Relaxed structures: MgPb4S5

In MgPb4S5, every Mg atom was replaced by Be or Hg. Each began in the structure of MgPb4S5, and the atoms and the lattice relaxed within its symmetry.

MgPb4S5 (R-3m), relaxed in r2SCAN+rVV10 (our DFT code):
{"group": "R-3m", "cell": {"a": 4.08, "c": 50.888}, "sites": [["Mg", "3a", 0, 0, 0], ["Pb", "6c", 0, 0, 0.2014], ["Pb", "6c", 0, 0, 0.3958], ["S", "3b", 0, 0, 0.5], ["S", "6c", 0, 0, 0.0971], ["S", "6c", 0, 0, 0.3067]]}

MgPb4S5 (R-3m), relaxed in PBE0 (our DFT code):
{"group": "R-3m", "cell": {"a": 4.101, "c": 50.948}, "sites": [["Mg", "3a", 0, 0, 0], ["Pb", "6c", 0, 0, 0.2015], ["Pb", "6c", 0, 0, 0.3957], ["S", "3b", 0, 0, 0.5], ["S", "6c", 0, 0, 0.0971], ["S", "6c", 0, 0, 0.3067]]}

MgPb4S5 (R-3m), relaxed in LDA (SIESTA):
{"group": "R-3m", "cell": {"a": 4.055, "c": 50.144}, "sites": [["Mg", "3a", 0, 0, 0], ["Pb", "6c", 0, 0, 0.2014], ["Pb", "6c", 0, 0, 0.3957], ["S", "3b", 0, 0, 0.5], ["S", "6c", 0, 0, 0.0971], ["S", "6c", 0, 0, 0.3069]]}

BePb4S5 (R-3m), unstable to distortion according to a learned potential, relaxed in HSE06 (our DFT code):
{"group": "R-3m", "cell": {"a": 4.002, "c": 50.599}, "sites": [["Be", "3a", 0, 0, 0], ["Pb", "6c", 0, 0, 0.2025], ["Pb", "6c", 0, 0, 0.3928], ["S", "3b", 0, 0, 0.5], ["S", "6c", 0, 0, 0.0951], ["S", "6c", 0, 0, 0.3106]]}

HgPb4S5 (R-3m), unstable to distortion according to a learned potential, relaxed in r2SCAN+rVV10 (our DFT code):
{"group": "R-3m", "cell": {"a": 4.149, "c": 50.274}, "sites": [["Hg", "3a", 0, 0, 0], ["Pb", "6c", 0, 0, 0.2012], ["Pb", "6c", 0, 0, 0.3964], ["S", "3b", 0, 0, 0.5], ["S", "6c", 0, 0, 0.0976], ["S", "6c", 0, 0, 0.3044]]}

HgPb4S5 (R-3m), unstable to distortion according to a learned potential, relaxed in PBE0 (our DFT code):
{"group": "R-3m", "cell": {"a": 4.165, "c": 50.549}, "sites": [["Hg", "3a", 0, 0, 0], ["Pb", "6c", 0, 0, 0.2012], ["Pb", "6c", 0, 0, 0.3965], ["S", "3b", 0, 0, 0.5], ["S", "6c", 0, 0, 0.0976], ["S", "6c", 0, 0, 0.3045]]}

HgPb4S5 (R-3m), unstable to distortion according to a learned potential, relaxed in LDA (SIESTA):
{"group": "R-3m", "cell": {"a": 4.103, "c": 49.794}, "sites": [["Hg", "3a", 0, 0, 0], ["Pb", "6c", 0, 0, 0.2013], ["Pb", "6c", 0, 0, 0.3963], ["S", "3b", 0, 0, 0.5], ["S", "6c", 0, 0, 0.0975], ["S", "6c", 0, 0, 0.3051]]}
